Relaxed structures: C10H14MgN4O8

Hydrostatic pressure was applied to C10H14MgN4O8. The atoms and the lattice relaxed at each pressure.

C10H14MgN4O8 (P-1), relaxed in r2SCAN+rVV10 (our DFT code):
{"group": "P-1", "cell": {"a": 5.194, "b": 7.131, "c": 9.51, "alpha": 99.08, "beta": 90.62, "gamma": 106.26}, "sites": [["C", "2i", 0.0348, 0.0929, 0.8148], ["C", "2i", 0.1407, 0.0227, 0.6901], ["C", "2i", 0.2122, 0.0183, 0.1511], ["C", "2i", 0.3388, 0.1903, 0.2461], ["C", "2i", 0.3903, 0.6708, 0.777], ["H", "2i", 0.0494, 0.4478, 0.1224], ["H", "2i", 0.1459, 0.2304, 0.8816], ["H", "2i", 0.1883, 0.7371, 0.4644], ["H", "2i", 0.2664, 0.6419, 0.312], ["H", "2i", 0.2693, 0.5971, 0.0514], ["H", "2i", 0.306, 0.9737, 0.0555], ["H", "2i", 0.3339, 0.1016, 0.656], ["Mg", "1h", 0.5, 0.5, 0.5], ["N", "2i", 0.0111, 0.8568, 0.6031], ["N", "2i", 0.2286, 0.2464, 0.3654], ["O", "2i", 0.2375, 0.5298, 0.1338], ["O", "2i", 0.2838, 0.7114, 0.8912], ["O", "2i", 0.2914, 0.5272, 0.6787], ["O", "2i", 0.3273, 0.6891, 0.4132]]}

C10H14MgN4O8 (P-1), at 1 GPa, relaxed in HSE06+D3 (VASP):
{"group": "P-1", "cell": {"a": 5.166, "b": 7.053, "c": 9.495, "alpha": 99.37, "beta": 90.54, "gamma": 106.93}, "sites": [["C", "2i", 0.0461, 0.0993, 0.8178], ["C", "2i", 0.1503, 0.0284, 0.6926], ["C", "2i", 0.2035, 0.0131, 0.1484], ["C", "2i", 0.3337, 0.1869, 0.2442], ["C", "2i", 0.394, 0.671, 0.7786], ["H", "2i", 0.0482, 0.4481, 0.122], ["H", "2i", 0.1608, 0.238, 0.8853], ["H", "2i", 0.189, 0.7408, 0.4664], ["H", "2i", 0.2634, 0.6417, 0.3125], ["H", "2i", 0.2746, 0.5998, 0.0523], ["H", "2i", 0.2964, 0.9678, 0.0524], ["H", "2i", 0.3458, 0.1079, 0.6587], ["Mg", "1h", 0.5, 0.5, 0.5], ["N", "2i", 0.016, 0.8615, 0.6048], ["N", "2i", 0.225, 0.2422, 0.364], ["O", "2i", 0.2377, 0.5326, 0.1348], ["O", "2i", 0.2877, 0.7092, 0.8936], ["O", "2i", 0.2926, 0.5267, 0.679], ["O", "2i", 0.3245, 0.6891, 0.4141]]}

C10H14MgN4O8 (P-1), at 1 GPa, relaxed in rVV10 (our DFT code):
{"group": "P-1", "cell": {"a": 5.174, "b": 6.975, "c": 9.558, "alpha": 98.86, "beta": 91.12, "gamma": 106.26}, "sites": [["C", "2i", 0.0455, 0.1007, 0.8208], ["C", "2i", 0.1508, 0.0319, 0.6955], ["C", "2i", 0.2054, 0.0129, 0.1472], ["C", "2i", 0.3366, 0.1863, 0.2443], ["C", "2i", 0.3903, 0.6712, 0.7774], ["H", "2i", 0.0509, 0.4466, 0.1211], ["H", "2i", 0.1603, 0.2388, 0.8901], ["H", "2i", 0.186, 0.7467, 0.4668], ["H", "2i", 0.2577, 0.6459, 0.3122], ["H", "2i", 0.2757, 0.6003, 0.0507], ["H", "2i", 0.2986, 0.969, 0.0511], ["H", "2i", 0.3467, 0.1122, 0.6626], ["Mg", "1h", 0.5, 0.5, 0.5], ["N", "2i", 0.0167, 0.8647, 0.6053], ["N", "2i", 0.2275, 0.2414, 0.3648], ["O", "2i", 0.2427, 0.5307, 0.1336], ["O", "2i", 0.2828, 0.7119, 0.8922], ["O", "2i", 0.2869, 0.5245, 0.6781], ["O", "2i", 0.3237, 0.6953, 0.4135]]}

C10H14MgN4O8 (P-1), at 1 GPa, relaxed in r2SCAN+D3(BJ) (our DFT code):
{"group": "P-1", "cell": {"a": 5.111, "b": 6.946, "c": 9.516, "alpha": 98.82, "beta": 91.53, "gamma": 105.88}, "sites": [["C", "2i", 0.0419, 0.1009, 0.8205], ["C", "2i", 0.1474, 0.0322, 0.6956], ["C", "2i", 0.2082, 0.0136, 0.1475], ["C", "2i", 0.3373, 0.1875, 0.2441], ["C", "2i", 0.3895, 0.6694, 0.7769], ["H", "2i", 0.0511, 0.4499, 0.1226], ["H", "2i", 0.1555, 0.2395, 0.8891], ["H", "2i", 0.1854, 0.7462, 0.4678], ["H", "2i", 0.2572, 0.6478, 0.3144], ["H", "2i", 0.273, 0.6011, 0.0518], ["H", "2i", 0.3023, 0.9702, 0.052], ["H", "2i", 0.3423, 0.1131, 0.6624], ["Mg", "1h", 0.5, 0.5, 0.5], ["N", "2i", 0.0149, 0.8644, 0.6066], ["N", "2i", 0.227, 0.2422, 0.3635], ["O", "2i", 0.2415, 0.5345, 0.135], ["O", "2i", 0.2823, 0.7092, 0.8907], ["O", "2i", 0.2886, 0.5241, 0.6776], ["O", "2i", 0.3228, 0.6952, 0.4151]]}

C10H14MgN4O8 (P-1), at 1 GPa, relaxed in r2SCAN+rVV10 (our DFT code):
{"group": "P-1", "cell": {"a": 5.09, "b": 6.902, "c": 9.514, "alpha": 98.68, "beta": 91.91, "gamma": 105.66}, "sites": [["C", "2i", 0.0417, 0.1021, 0.8218], ["C", "2i", 0.1474, 0.0339, 0.6968], ["C", "2i", 0.209, 0.0133, 0.1469], ["C", "2i", 0.338, 0.1877, 0.2442], ["C", "2i", 0.3882, 0.6685, 0.776], ["H", "2i", 0.0525, 0.4501, 0.1226], ["H", "2i", 0.1557, 0.2413, 0.891], ["H", "2i", 0.1841, 0.7486, 0.4684], ["H", "2i", 0.2551, 0.6499, 0.3147], ["H", "2i", 0.274, 0.6017, 0.0512], ["H", "2i", 0.3037, 0.9703, 0.0515], ["H", "2i", 0.3427, 0.1157, 0.664], ["Mg", "1h", 0.5, 0.5, 0.5], ["N", "2i", 0.015, 0.8655, 0.6074], ["N", "2i", 0.2272, 0.2422, 0.3633], ["O", "2i", 0.2436, 0.5354, 0.1349], ["O", "2i", 0.2805, 0.7087, 0.8895], ["O", "2i", 0.2869, 0.5225, 0.6766], ["O", "2i", 0.322, 0.6975, 0.4154]]}

C10H14MgN4O8 (P-1), at 2 GPa, relaxed in HSE06+D3 (VASP):
{"group": "P-1", "cell": {"a": 5.089, "b": 6.882, "c": 9.484, "alpha": 99.01, "beta": 91.56, "gamma": 106.44}, "sites": [["C", "2i", 0.0522, 0.1057, 0.8229], ["C", "2i", 0.1561, 0.0358, 0.6975], ["C", "2i", 0.2003, 0.0091, 0.1455], ["C", "2i", 0.3326, 0.1846, 0.2429], ["C", "2i", 0.3932, 0.6699, 0.778], ["H", "2i", 0.0487, 0.4485, 0.1219], ["H", "2i", 0.1695, 0.2454, 0.8923], ["H", "2i", 0.1859, 0.749, 0.469], ["H", "2i", 0.2544, 0.6467, 0.3141], ["H", "2i", 0.277, 0.6018, 0.0519], ["H", "2i", 0.294, 0.9647, 0.0497], ["H", "2i", 0.3534, 0.1168, 0.6647], ["Mg", "1h", 0.5, 0.5, 0.5], ["N", "2i", 0.0191, 0.8675, 0.6078], ["N", "2i", 0.2239, 0.239, 0.3626], ["O", "2i", 0.2406, 0.5349, 0.1353], ["O", "2i", 0.2866, 0.7079, 0.8928], ["O", "2i", 0.2897, 0.5238, 0.6777], ["O", "2i", 0.3203, 0.6952, 0.4153]]}

C10H14MgN4O8 (P-1), at 2 GPa, relaxed in rVV10 (our DFT code):
{"group": "P-1", "cell": {"a": 5.095, "b": 6.8, "c": 9.564, "alpha": 98.56, "beta": 92.13, "gamma": 105.87}, "sites": [["C", "2i", 0.052, 0.1077, 0.8265], ["C", "2i", 0.1572, 0.0407, 0.7011], ["C", "2i", 0.2021, 0.009, 0.144], ["C", "2i", 0.3355, 0.1842, 0.2431], ["C", "2i", 0.389, 0.6695, 0.7765], ["H", "2i", 0.0528, 0.4483, 0.1214], ["H", "2i", 0.1695, 0.2469, 0.8978], ["H", "2i", 0.1835, 0.7558, 0.4704], ["H", "2i", 0.2471, 0.6516, 0.3148], ["H", "2i", 0.2793, 0.6035, 0.0505], ["H", "2i", 0.2963, 0.9667, 0.0483], ["H", "2i", 0.3551, 0.1229, 0.6695], ["Mg", "1h", 0.5, 0.5, 0.5], ["N", "2i", 0.0203, 0.8719, 0.6088], ["N", "2i", 0.2261, 0.2378, 0.3633], ["O", "2i", 0.2472, 0.5349, 0.1346], ["O", "2i", 0.2811, 0.7097, 0.8908], ["O", "2i", 0.2832, 0.521, 0.6762], ["O", "2i", 0.3193, 0.7018, 0.4154]]}

C10H14MgN4O8 (P-1), at 2 GPa, relaxed in r2SCAN+D3(BJ) (our DFT code):
{"group": "P-1", "cell": {"a": 5.028, "b": 6.777, "c": 9.517, "alpha": 98.53, "beta": 92.58, "gamma": 105.54}, "sites": [["C", "2i", 0.0491, 0.1085, 0.8263], ["C", "2i", 0.1548, 0.0414, 0.7014], ["C", "2i", 0.2044, 0.0094, 0.1442], ["C", "2i", 0.3357, 0.1852, 0.2427], ["C", "2i", 0.3882, 0.6678, 0.7761], ["H", "2i", 0.0537, 0.4514, 0.1227], ["H", "2i", 0.1655, 0.2485, 0.8969], ["H", "2i", 0.1836, 0.7559, 0.4721], ["H", "2i", 0.2456, 0.6537, 0.3174], ["H", "2i", 0.2771, 0.6043, 0.0514], ["H", "2i", 0.2997, 0.9673, 0.0491], ["H", "2i", 0.3519, 0.1247, 0.6696], ["Mg", "1h", 0.5, 0.5, 0.5], ["N", "2i", 0.0197, 0.8717, 0.6105], ["N", "2i", 0.2248, 0.2388, 0.3617], ["O", "2i", 0.247, 0.5385, 0.1356], ["O", "2i", 0.2804, 0.7071, 0.8894], ["O", "2i", 0.2848, 0.5206, 0.6758], ["O", "2i", 0.3187, 0.7019, 0.4173]]}

C10H14MgN4O8 (P-1), at 2 GPa, relaxed in r2SCAN+rVV10 (our DFT code):
{"group": "P-1", "cell": {"a": 5.011, "b": 6.744, "c": 9.513, "alpha": 98.42, "beta": 92.9, "gamma": 105.37}, "sites": [["C", "2i", 0.0489, 0.1095, 0.8275], ["C", "2i", 0.155, 0.0429, 0.7025], ["C", "2i", 0.2054, 0.0092, 0.1438], ["C", "2i", 0.3364, 0.1855, 0.2429], ["C", "2i", 0.3869, 0.667, 0.7752], ["H", "2i", 0.0554, 0.4514, 0.1227], ["H", "2i", 0.1656, 0.2499, 0.8986], ["H", "2i", 0.1829, 0.7582, 0.4728], ["H", "2i", 0.2434, 0.6556, 0.3176], ["H", "2i", 0.2781, 0.6047, 0.0507], ["H", "2i", 0.3015, 0.9674, 0.0489], ["H", "2i", 0.3525, 0.127, 0.6711], ["Mg", "1h", 0.5, 0.5, 0.5], ["N", "2i", 0.02, 0.8727, 0.6111], ["N", "2i", 0.2248, 0.2388, 0.3616], ["O", "2i", 0.2493, 0.5392, 0.1354], ["O", "2i", 0.2785, 0.7069, 0.8882], ["O", "2i", 0.283, 0.5191, 0.6748], ["O", "2i", 0.3183, 0.7042, 0.4176]]}

C10H14MgN4O8 (P-1), at 3 GPa, relaxed in HSE06+D3 (VASP):
{"group": "P-1", "cell": {"a": 5.019, "b": 6.757, "c": 9.465, "alpha": 98.75, "beta": 92.38, "gamma": 105.88}, "sites": [["C", "2i", 0.0574, 0.1101, 0.8261], ["C", "2i", 0.1608, 0.041, 0.7002], ["C", "2i", 0.1975, 0.0062, 0.1436], ["C", "2i", 0.3315, 0.1828, 0.2423], ["C", "2i", 0.393, 0.6694, 0.7778], ["H", "2i", 0.0484, 0.4482, 0.1215], ["H", "2i", 0.177, 0.2503, 0.8968], ["H", "2i", 0.1834, 0.755, 0.4703], ["H", "2i", 0.248, 0.6501, 0.3145], ["H", "2i", 0.2785, 0.6022, 0.0514], ["H", "2i", 0.2918, 0.9622, 0.0479], ["H", "2i", 0.3591, 0.123, 0.6678], ["Mg", "1h", 0.5, 0.5, 0.5], ["N", "2i", 0.0216, 0.8716, 0.6092], ["N", "2i", 0.2229, 0.237, 0.3622], ["O", "2i", 0.2424, 0.5359, 0.1357], ["O", "2i", 0.287, 0.5223, 0.6767], ["O", "2i", 0.2871, 0.7071, 0.8928], ["O", "2i", 0.318, 0.6997, 0.4156]]}

C10H14MgN4O8 (P-1), at 3 GPa, relaxed in rVV10 (our DFT code):
{"group": "P-1", "cell": {"a": 5.028, "b": 6.666, "c": 9.569, "alpha": 98.34, "beta": 92.92, "gamma": 105.68}, "sites": [["C", "2i", 0.057, 0.114, 0.8316], ["C", "2i", 0.1633, 0.0486, 0.7064], ["C", "2i", 0.2003, 0.0059, 0.1414], ["C", "2i", 0.335, 0.1826, 0.2421], ["C", "2i", 0.3867, 0.6678, 0.7754], ["H", "2i", 0.057, 0.45, 0.1217], ["H", "2i", 0.1765, 0.2541, 0.9046], ["H", "2i", 0.1836, 0.7645, 0.4749], ["H", "2i", 0.2357, 0.6563, 0.3181], ["H", "2i", 0.2838, 0.6062, 0.0498], ["H", "2i", 0.2961, 0.965, 0.0463], ["H", "2i", 0.3636, 0.1329, 0.6765], ["Mg", "1h", 0.5, 0.5, 0.5], ["N", "2i", 0.0247, 0.8786, 0.6124], ["N", "2i", 0.2244, 0.2347, 0.3618], ["O", "2i", 0.2538, 0.5387, 0.1349], ["O", "2i", 0.2779, 0.7075, 0.8891], ["O", "2i", 0.2789, 0.5178, 0.6742], ["O", "2i", 0.3165, 0.7078, 0.4175]]}

C10H14MgN4O8 (P-1), at 3 GPa, relaxed in r2SCAN+D3(BJ) (our DFT code):
{"group": "P-1", "cell": {"a": 4.955, "b": 6.647, "c": 9.523, "alpha": 98.33, "beta": 93.43, "gamma": 105.39}, "sites": [["C", "2i", 0.0557, 0.1153, 0.8317], ["C", "2i", 0.1625, 0.0498, 0.707], ["C", "2i", 0.2015, 0.0057, 0.1415], ["C", "2i", 0.3343, 0.1834, 0.2416], ["C", "2i", 0.3866, 0.6663, 0.7751], ["H", "2i", 0.0577, 0.4529, 0.1229], ["H", "2i", 0.1743, 0.2564, 0.9039], ["H", "2i", 0.1845, 0.7653, 0.4773], ["H", "2i", 0.2325, 0.6584, 0.3213], ["H", "2i", 0.2817, 0.6067, 0.0505], ["H", "2i", 0.2987, 0.9649, 0.0471], ["H", "2i", 0.362, 0.1353, 0.6769], ["Mg", "1h", 0.5, 0.5, 0.5], ["N", "2i", 0.0253, 0.8786, 0.6142], ["N", "2i", 0.222, 0.2356, 0.36], ["O", "2i", 0.2538, 0.5422, 0.1358], ["O", "2i", 0.2778, 0.7052, 0.8879], ["O", "2i", 0.2806, 0.5177, 0.6739], ["O", "2i", 0.3159, 0.7082, 0.4197]]}

C10H14MgN4O8 (P-1), at 3 GPa, relaxed in r2SCAN+rVV10 (our DFT code):
{"group": "P-1", "cell": {"a": 4.928, "b": 6.599, "c": 9.559, "alpha": 98.34, "beta": 93.62, "gamma": 105.61}, "sites": [["C", "2i", 0.0553, 0.1185, 0.8352], ["C", "2i", 0.1653, 0.0547, 0.7115], ["C", "2i", 0.2044, 0.0052, 0.1402], ["C", "2i", 0.3361, 0.1838, 0.2414], ["C", "2i", 0.3818, 0.6641, 0.7732], ["H", "2i", 0.0672, 0.455, 0.1234], ["H", "2i", 0.1738, 0.2606, 0.9085], ["H", "2i", 0.1887, 0.7718, 0.4827], ["H", "2i", 0.2212, 0.6609, 0.3264], ["H", "2i", 0.288, 0.6084, 0.0484], ["H", "2i", 0.3041, 0.9659, 0.0467], ["H", "2i", 0.3672, 0.1425, 0.6834], ["Mg", "1h", 0.5, 0.5, 0.5], ["N", "2i", 0.0288, 0.8826, 0.6176], ["N", "2i", 0.2208, 0.2346, 0.3587], ["O", "2i", 0.265, 0.5451, 0.1343], ["O", "2i", 0.2703, 0.7032, 0.8846], ["O", "2i", 0.2758, 0.5144, 0.6716], ["O", "2i", 0.316, 0.7127, 0.4224]]}
